Relaxed structures: CH5NO2

Hydrostatic pressure was applied to CH5NO2. The atoms and the lattice relaxed at each pressure.

CH5NO2 (Pc), relaxed in HSE06+D3 (VASP) (doubtful: two programs disagree under rVV10):
{"group": "Pc", "cell": {"a": 3.733, "b": 4.629, "c": 8.979, "beta": 90.44}, "sites": [["C", "2a", 0.4983, 0.378, 0.1913], ["H", "2a", 0.1519, 0.2628, 0.5212], ["H", "2a", 0.1677, 0.0972, 0.9916], ["H", "2a", 0.4952, 0.4415, 0.7717], ["H", "2a", 0.8298, 0.0369, 0.5856], ["H", "2a", 0.8533, 0.1065, 0.4006], ["N", "2a", 0.0007, 0.0793, 0.4982], ["O", "2a", 0.3943, 0.4289, 0.0605], ["O", "2a", 0.6062, 0.1367, 0.2379]]}

CH5NO2 (Pc), relaxed in vdW-DF2 (VASP):
{"group": "Pc", "cell": {"a": 3.751, "b": 4.717, "c": 9.149, "beta": 91.24}, "sites": [["C", "2a", 0.5048, 0.3815, 0.6926], ["H", "2a", 0.1433, 0.1074, 0.9035], ["H", "2a", 0.1695, 0.0364, 0.0852], ["H", "2a", 0.514, 0.4397, 0.2708], ["H", "2a", 0.8309, 0.0968, 0.4876], ["H", "2a", 0.8443, 0.2564, 0.0192], ["N", "2a", 0.997, 0.0773, 0.9976], ["O", "2a", 0.4095, 0.1397, 0.7413], ["O", "2a", 0.5894, 0.4322, 0.5607]]}

CH5NO2 (Pc), relaxed in r2SCAN+D4 (our DFT code):
{"group": "Pc", "cell": {"a": 3.629, "b": 4.664, "c": 9.044, "beta": 90.16}, "sites": [["C", "2a", 0.503, 0.3757, 0.6904], ["H", "2a", 0.1497, 0.1086, 0.9027], ["H", "2a", 0.1742, 0.04, 0.0866], ["H", "2a", 0.5092, 0.4431, 0.2696], ["H", "2a", 0.8267, 0.0936, 0.4914], ["H", "2a", 0.8428, 0.264, 0.0208], ["N", "2a", 0.9984, 0.0817, 0.999], ["O", "2a", 0.4067, 0.1346, 0.7394], ["O", "2a", 0.592, 0.4262, 0.5587]]}

CH5NO2 (Pc), at 1 GPa, relaxed in HSE06+D3 (VASP):
{"group": "Pc", "cell": {"a": 3.615, "b": 4.578, "c": 8.903, "beta": 90.79}, "sites": [["C", "2a", 0.5034, 0.3844, 0.6925], ["H", "2a", 0.1504, 0.1031, 0.9006], ["H", "2a", 0.1744, 0.0321, 0.0871], ["H", "2a", 0.5096, 0.4326, 0.2732], ["H", "2a", 0.8284, 0.1066, 0.4886], ["H", "2a", 0.8395, 0.2568, 0.0192], ["N", "2a", 0.9982, 0.073, 0.9972], ["O", "2a", 0.4069, 0.1382, 0.7409], ["O", "2a", 0.5919, 0.4368, 0.5593]]}

CH5NO2 (Pc), at 1 GPa, relaxed in rVV10 (our DFT code):
{"group": "Pc", "cell": {"a": 3.586, "b": 4.624, "c": 8.971, "beta": 91.75}, "sites": [["C", "2a", 0.5054, 0.3844, 0.6923], ["H", "2a", 0.1516, 0.1055, 0.9018], ["H", "2a", 0.1772, 0.0346, 0.0887], ["H", "2a", 0.5153, 0.4309, 0.2719], ["H", "2a", 0.8239, 0.1052, 0.4875], ["H", "2a", 0.8338, 0.2582, 0.0183], ["N", "2a", 0.9966, 0.0748, 0.9975], ["O", "2a", 0.4185, 0.1375, 0.7432], ["O", "2a", 0.5806, 0.435, 0.5573]]}

CH5NO2 (Pc), at 1 GPa, relaxed in vdW-DF2 (VASP):
{"group": "Pc", "cell": {"a": 3.633, "b": 4.656, "c": 9.08, "beta": 92.23}, "sites": [["C", "2a", 0.5058, 0.389, 0.694], ["H", "2a", 0.1468, 0.1024, 0.903], ["H", "2a", 0.1748, 0.031, 0.0861], ["H", "2a", 0.5175, 0.4299, 0.2728], ["H", "2a", 0.8289, 0.1089, 0.4851], ["H", "2a", 0.835, 0.2485, 0.0171], ["N", "2a", 0.9964, 0.0693, 0.9964], ["O", "2a", 0.4223, 0.1418, 0.7439], ["O", "2a", 0.5752, 0.4419, 0.56]]}

CH5NO2 (Pc), at 1 GPa, relaxed in r2SCAN+D4 (our DFT code):
{"group": "Pc", "cell": {"a": 3.511, "b": 4.608, "c": 8.951, "beta": 91.36}, "sites": [["C", "2a", 0.5051, 0.3836, 0.6916], ["H", "2a", 0.1538, 0.1048, 0.9028], ["H", "2a", 0.1782, 0.0343, 0.0884], ["H", "2a", 0.5162, 0.4327, 0.2712], ["H", "2a", 0.8229, 0.1045, 0.4882], ["H", "2a", 0.8325, 0.2569, 0.0187], ["N", "2a", 0.9969, 0.0744, 0.9981], ["O", "2a", 0.4218, 0.1378, 0.7424], ["O", "2a", 0.5755, 0.4356, 0.5572]]}

CH5NO2 (Pc), at 2 GPa, relaxed in HSE06+D3 (VASP):
{"group": "Pc", "cell": {"a": 3.521, "b": 4.543, "c": 8.849, "beta": 91.26}, "sites": [["C", "2a", 0.503, 0.3936, 0.6939], ["H", "2a", 0.1539, 0.0969, 0.8997], ["H", "2a", 0.1797, 0.0221, 0.0871], ["H", "2a", 0.5076, 0.423, 0.2755], ["H", "2a", 0.8282, 0.1211, 0.4861], ["H", "2a", 0.8322, 0.2445, 0.0185], ["N", "2a", 0.9985, 0.0616, 0.9961], ["O", "2a", 0.4173, 0.1428, 0.7423], ["O", "2a", 0.5822, 0.4496, 0.5592]]}

CH5NO2 (Pc), at 2 GPa, relaxed in rVV10 (our DFT code):
{"group": "Pc", "cell": {"a": 3.493, "b": 4.576, "c": 8.917, "beta": 92.13}, "sites": [["C", "2a", 0.5059, 0.3934, 0.6937], ["H", "2a", 0.1552, 0.0984, 0.901], ["H", "2a", 0.1815, 0.0259, 0.0889], ["H", "2a", 0.5173, 0.4213, 0.2744], ["H", "2a", 0.8235, 0.1203, 0.4854], ["H", "2a", 0.8252, 0.2464, 0.017], ["N", "2a", 0.9963, 0.0635, 0.9965], ["O", "2a", 0.4302, 0.1413, 0.7446], ["O", "2a", 0.5676, 0.4479, 0.557]]}

CH5NO2 (Pc), at 2 GPa, relaxed in vdW-DF2 (VASP):
{"group": "Pc", "cell": {"a": 3.543, "b": 4.601, "c": 9.027, "beta": 92.42}, "sites": [["C", "2a", 0.5057, 0.3986, 0.6956], ["H", "2a", 0.1505, 0.094, 0.9018], ["H", "2a", 0.1792, 0.0212, 0.086], ["H", "2a", 0.5182, 0.4199, 0.2757], ["H", "2a", 0.8266, 0.235, 0.0157], ["H", "2a", 0.8299, 0.1262, 0.4832], ["N", "2a", 0.9966, 0.0565, 0.9952], ["O", "2a", 0.4335, 0.1455, 0.7451], ["O", "2a", 0.5626, 0.4563, 0.5601]]}

CH5NO2 (Pc), at 2 GPa, relaxed in r2SCAN+D4 (our DFT code):
{"group": "Pc", "cell": {"a": 3.427, "b": 4.56, "c": 8.885, "beta": 91.69}, "sites": [["C", "2a", 0.5054, 0.3939, 0.693], ["H", "2a", 0.1573, 0.0971, 0.9018], ["H", "2a", 0.1822, 0.0236, 0.0886], ["H", "2a", 0.5173, 0.4219, 0.274], ["H", "2a", 0.823, 0.1211, 0.4858], ["H", "2a", 0.824, 0.2435, 0.0176], ["N", "2a", 0.9967, 0.0616, 0.9969], ["O", "2a", 0.4333, 0.1429, 0.7436], ["O", "2a", 0.5635, 0.45, 0.5571]]}

CH5NO2 (Pc), at 4 GPa, relaxed in HSE06+D3 (VASP):
{"group": "Pc", "cell": {"a": 3.386, "b": 4.461, "c": 8.752, "beta": 91.55}, "sites": [["C", "2a", 0.5025, 0.4136, 0.697], ["H", "2a", 0.1585, 0.0805, 0.8971], ["H", "2a", 0.1882, 0.0002, 0.086], ["H", "2a", 0.505, 0.403, 0.2812], ["H", "2a", 0.8189, 0.2168, 0.017], ["H", "2a", 0.8305, 0.1545, 0.4824], ["N", "2a", 0.999, 0.0354, 0.9934], ["O", "2a", 0.4337, 0.1534, 0.7441], ["O", "2a", 0.5663, 0.478, 0.5604]]}

CH5NO2 (Pc), at 4 GPa, relaxed in rVV10 (our DFT code):
{"group": "Pc", "cell": {"a": 3.359, "b": 4.498, "c": 8.809, "beta": 92.01}, "sites": [["C", "2a", 0.5034, 0.415, 0.6972], ["H", "2a", 0.1611, 0.0795, 0.8976], ["H", "2a", 0.1915, 0.0015, 0.0871], ["H", "2a", 0.5062, 0.4012, 0.2813], ["H", "2a", 0.8119, 0.2139, 0.0157], ["H", "2a", 0.8288, 0.1578, 0.4818], ["N", "2a", 0.9983, 0.0337, 0.9935], ["O", "2a", 0.4503, 0.1525, 0.7455], ["O", "2a", 0.5512, 0.4802, 0.5589]]}

CH5NO2 (Pc), at 4 GPa, relaxed in vdW-DF2 (VASP):
{"group": "Pc", "cell": {"a": 3.416, "b": 4.523, "c": 8.91, "beta": 92.26}, "sites": [["C", "2a", 0.5045, 0.4149, 0.6983], ["H", "2a", 0.156, 0.0782, 0.899], ["H", "2a", 0.1867, 0.0031, 0.0851], ["H", "2a", 0.5121, 0.4042, 0.2814], ["H", "2a", 0.8143, 0.2102, 0.0141], ["H", "2a", 0.8333, 0.1564, 0.4806], ["N", "2a", 0.9976, 0.0332, 0.993], ["O", "2a", 0.4524, 0.1525, 0.7461], ["O", "2a", 0.5458, 0.4814, 0.5609]]}

CH5NO2 (Pc), at 4 GPa, relaxed in r2SCAN+D4 (our DFT code):
{"group": "Pc", "cell": {"a": 3.305, "b": 4.483, "c": 8.767, "beta": 91.64}, "sites": [["C", "2a", 0.5035, 0.4144, 0.6962], ["H", "2a", 0.1633, 0.08, 0.8987], ["H", "2a", 0.1908, 0.0008, 0.0874], ["H", "2a", 0.5085, 0.4022, 0.2802], ["H", "2a", 0.8115, 0.2144, 0.0163], ["H", "2a", 0.8272, 0.1552, 0.4822], ["N", "2a", 0.9982, 0.0344, 0.9943], ["O", "2a", 0.452, 0.1539, 0.7447], ["O", "2a", 0.5477, 0.4796, 0.5584]]}
